Relaxed structures: CaNi3Al2

One point defect at a time was put into CaNi3Al2: Ca vacancy; Ni vacancy; Al-on-Ni antisite. The perfect cell has 36 atoms. Its lattice was held, and the atoms relaxed.

A neutral Ca vacancy in CaNi3Al2 (P6/mmm), 36-atom cell, relaxed in r2SCAN:
{"group": "R-3m", "cell": {"a": 9.092, "c": 22.455}, "sites": [["Al", "18f", 0, 0.3118, 0], ["Al", "18g", 0, 0.3375, 0.5], ["Ca", "3b", 0, 0, 0.5], ["Ca", "6c", 0, 0, 0.111], ["Ca", "6c", 0, 0, 0.3283], ["Ni", "18h", 0.0027, 0.5013, 0.081], ["Ni", "18h", 0.0231, 0.5116, 0.2489], ["Ni", "18h", 0.0237, 0.5119, 0.4171]]}

A neutral Ca vacancy in CaNi3Al2 (P6/mmm), 36-atom cell, relaxed in PBEsol:
{"group": "R-3m", "cell": {"a": 9.028, "c": 22.503}, "sites": [["Al", "18f", 0, 0.3124, 0], ["Al", "18g", 0, 0.3378, 0.5], ["Ca", "3b", 0, 0, 0.5], ["Ca", "6c", 0, 0, 0.1104], ["Ca", "6c", 0, 0, 0.3292], ["Ni", "18h", 0.0022, 0.5011, 0.081], ["Ni", "18h", 0.0241, 0.512, 0.2489], ["Ni", "18h", 0.0256, 0.5128, 0.417]]}

A neutral Ni vacancy in CaNi3Al2 (P6/mmm), 36-atom cell, relaxed in r2SCAN:
{"group": "C2/m", "cell": {"a": 15.748, "b": 9.092, "c": 9.142, "beta": 125.04}, "sites": [["Al", "8j", 0.0812, 0.3319, 0.2395], ["Al", "8j", 0.0847, 0.1681, 0.7471], ["Al", "8j", 0.2479, 0.3371, 0.7463], ["Ca", "4i", 0.0816, 0.5, 0.7458], ["Ca", "4i", 0.0832, 0, 0.2532], ["Ca", "4i", 0.2459, 0, 0.7404], ["Ni", "2c", 0, 0, 0.5], ["Ni", "4e", 0.25, 0.25, 0], ["Ni", "4f", 0.25, 0.25, 0.5], ["Ni", "4i", 0.1623, 0.5, 0.4859], ["Ni", "4i", 0.171, 0, 0.997], ["Ni", "8j", 0.082, 0.2325, 0.9992], ["Ni", "8j", 0.0824, 0.2518, 0.4956]]}

A neutral Ni vacancy in CaNi3Al2 (P6/mmm), 36-atom cell, relaxed in PBEsol:
{"group": "C2/m", "cell": {"a": 15.637, "b": 9.028, "c": 9.134, "beta": 124.8}, "sites": [["Al", "8j", 0.0808, 0.167, 0.7387], ["Al", "8j", 0.0846, 0.3321, 0.2473], ["Al", "8j", 0.248, 0.1632, 0.2465], ["Ca", "4i", 0.0816, 0, 0.2456], ["Ca", "4i", 0.083, 0.5, 0.7527], ["Ca", "4i", 0.2454, 0.5, 0.2391], ["Ni", "2b", 0, 0.5, 0], ["Ni", "4e", 0.25, 0.25, 0], ["Ni", "4f", 0.25, 0.25, 0.5], ["Ni", "4i", 0.1626, 0, 0.9868], ["Ni", "4i", 0.1714, 0.5, 0.4975], ["Ni", "8j", 0.082, 0.2677, 0.4993], ["Ni", "8j", 0.0825, 0.2481, 0.9956]]}

A neutral Al-on-Ni antisite in CaNi3Al2 (P6/mmm), 36-atom cell, relaxed in r2SCAN:
{"group": "C2/m", "cell": {"a": 15.748, "b": 9.092, "c": 9.142, "beta": 125.04}, "sites": [["Al", "2b", 0, 0.5, 0], ["Al", "8j", 0.0822, 0.1659, 0.7535], ["Al", "8j", 0.0855, 0.3236, 0.2631], ["Al", "8j", 0.2491, 0.1689, 0.2492], ["Ca", "4i", 0.0827, 0, 0.2439], ["Ca", "4i", 0.0831, 0.5, 0.7435], ["Ca", "4i", 0.2446, 0, 0.7354], ["Ni", "2c", 0, 0, 0.5], ["Ni", "4e", 0.25, 0.25, 0], ["Ni", "4f", 0.25, 0.25, 0.5], ["Ni", "4i", 0.1671, 0, 0.0026], ["Ni", "4i", 0.1672, 0.5, 0.5031], ["Ni", "8j", 0.0831, 0.2577, 0.0021], ["Ni", "8j", 0.0837, 0.2471, 0.5061]]}

A neutral Al-on-Ni antisite in CaNi3Al2 (P6/mmm), 36-atom cell, relaxed in PBEsol:
{"group": "C2/m", "cell": {"a": 15.637, "b": 9.028, "c": 9.134, "beta": 124.8}, "sites": [["Al", "2c", 0, 0, 0.5], ["Al", "8j", 0.0824, 0.334, 0.2531], ["Al", "8j", 0.0855, 0.1765, 0.7623], ["Al", "8j", 0.2492, 0.3316, 0.7492], ["Ca", "4i", 0.0822, 0.5, 0.7432], ["Ca", "4i", 0.0826, 0, 0.2426], ["Ca", "4i", 0.2441, 0.5, 0.2337], ["Ni", "2b", 0, 0.5, 0], ["Ni", "4e", 0.25, 0.25, 0], ["Ni", "4f", 0.25, 0.25, 0.5], ["Ni", "4i", 0.1671, 0, 0.0024], ["Ni", "4i", 0.1673, 0.5, 0.5021], ["Ni", "8j", 0.0831, 0.2431, 0.5018], ["Ni", "8j", 0.0837, 0.2527, 0.0057]]}
